Relaxed structures: Mn3Ge

In Mn3Ge, a fraction x of the Ge atoms was replaced by Si. Every composition used one cell of 12 atoms with 3 of these sites, and the atoms and the lattice relaxed.

Mn3Ge (R-3m), spin-polarized, relaxed in r2SCAN (our DFT code):
{"group": "R-3m", "cell": {"a": 5.347, "c": 6.551}, "sites": [["Ge", "3a", 0, 0, 0], ["Mn", "9e", 0, 0.5, 0]]}

Mn3Ge (started in R-3m), spin-polarized, relaxed in PBEsol (our DFT code):
{"group": "Pm-3m", "cell": {"a": 3.592}, "sites": [["Ge", "1a", 0, 0, 0], ["Mn", "3c", 0, 0.5, 0.5]]}

Mn3Ge (R-3m), spin-polarized, relaxed in SOGGA11 (VASP):
{"group": "R-3m", "cell": {"a": 5.26, "c": 6.447}, "sites": [["Ge", "3a", 0, 0, 0], ["Mn", "9e", 0, 0.5, 0]]}

Mn3Ge (started in R-3m), spin-polarized, relaxed in r2SCAN+rVV10 (our DFT code):
{"group": "Pm-3m", "cell": {"a": 3.766}, "sites": [["Ge", "1a", 0, 0, 0], ["Mn", "3c", 0, 0.5, 0.5]]}

Mn3Ge (R-3m), spin-polarized, relaxed in HSE06 (our DFT code) (doubtful):
{"group": "R-3m", "cell": {"a": 5.776, "c": 7.056}, "sites": [["Ge", "3a", 0, 0, 0], ["Mn", "9e", 0, 0.5, 0]]}

Mn9SiGe2 (P-3m1), spin-polarized, relaxed in PBEsol (our DFT code):
{"group": "P-3m1", "cell": {"a": 5.055, "c": 6.189}, "sites": [["Ge", "2d", "1/3", "2/3", 0.6646], ["Mn", "3e", 0, 0.5, 0], ["Mn", "6i", 0.1656, 0.3311, 0.3304], ["Si", "1a", 0, 0, 0]]}

Mn9SiGe2 (P-3m1), spin-polarized, relaxed in SOGGA11 (VASP):
{"group": "P-3m1", "cell": {"a": 5.229, "c": 6.4}, "sites": [["Ge", "2d", "1/3", "2/3", 0.6635], ["Mn", "3e", 0, 0.5, 0], ["Mn", "6i", 0.1654, 0.3307, 0.3296], ["Si", "1a", 0, 0, 0]]}

Mn9SiGe2 (P-3m1), spin-polarized, relaxed in r2SCAN+rVV10 (our DFT code):
{"group": "P-3m1", "cell": {"a": 5.288, "c": 6.475}, "sites": [["Ge", "2d", "1/3", "2/3", 0.6653], ["Mn", "3e", 0, 0.5, 0], ["Mn", "6i", 0.1651, 0.3301, 0.3296], ["Si", "1a", 0, 0, 0]]}

Mn9Si2Ge (P-3m1), spin-polarized, relaxed in PBEsol (our DFT code):
{"group": "P-3m1", "cell": {"a": 5.029, "c": 6.158}, "sites": [["Ge", "1a", 0, 0, 0], ["Mn", "3e", 0, 0.5, 0], ["Mn", "6i", 0.1677, 0.3354, 0.336], ["Si", "2d", "1/3", "2/3", 0.6683]]}

Mn9Si2Ge (P-3m1), spin-polarized, relaxed in r2SCAN+rVV10 (our DFT code):
{"group": "P-3m1", "cell": {"a": 5.214, "c": 6.384}, "sites": [["Ge", "1a", 0, 0, 0], ["Mn", "3e", 0, 0.5, 0], ["Mn", "6i", 0.1685, 0.3371, 0.3377], ["Si", "2d", "1/3", "2/3", 0.6681]]}

Mn9Si2Ge (P-3m1), spin-polarized, relaxed in HSE06 (our DFT code) (doubtful):
{"group": "P-3m1", "cell": {"a": 5.706, "c": 6.965}, "sites": [["Ge", "1a", 0, 0, 0], ["Mn", "3e", 0, 0.5, 0], ["Mn", "6i", 0.1681, 0.3362, 0.3363], ["Si", "2d", "1/3", "2/3", 0.6683]]}

Mn3Si (R-3m), spin-polarized, relaxed in r2SCAN (our DFT code):
{"group": "R-3m", "cell": {"a": 5.137, "c": 6.291}, "sites": [["Mn", "9e", 0, 0.5, 0], ["Si", "3a", 0, 0, 0]]}

Mn3Si (started in R-3m), spin-polarized, relaxed in PBEsol (our DFT code):
{"group": "Pm-3m", "cell": {"a": 3.538}, "sites": [["Mn", "3c", 0, 0.5, 0.5], ["Si", "1a", 0, 0, 0]]}

Mn3Si (started in R-3m), spin-polarized, relaxed in SOGGA11 (VASP):
{"group": "Pm-3m", "cell": {"a": 3.648}, "sites": [["Mn", "3c", 0, 0.5, 0.5], ["Si", "1a", 0, 0, 0]]}

Mn3Si (started in R-3m), spin-polarized, relaxed in r2SCAN+rVV10 (our DFT code):
{"group": "Pm-3m", "cell": {"a": 3.622}, "sites": [["Mn", "3c", 0, 0.5, 0.5], ["Si", "1a", 0, 0, 0]]}

Mn3Si (R-3m), spin-polarized, relaxed in HSE06 (our DFT code) (doubtful):
{"group": "R-3m", "cell": {"a": 5.663, "c": 6.917}, "sites": [["Mn", "9e", 0, 0.5, 0], ["Si", "3a", 0, 0, 0]]}
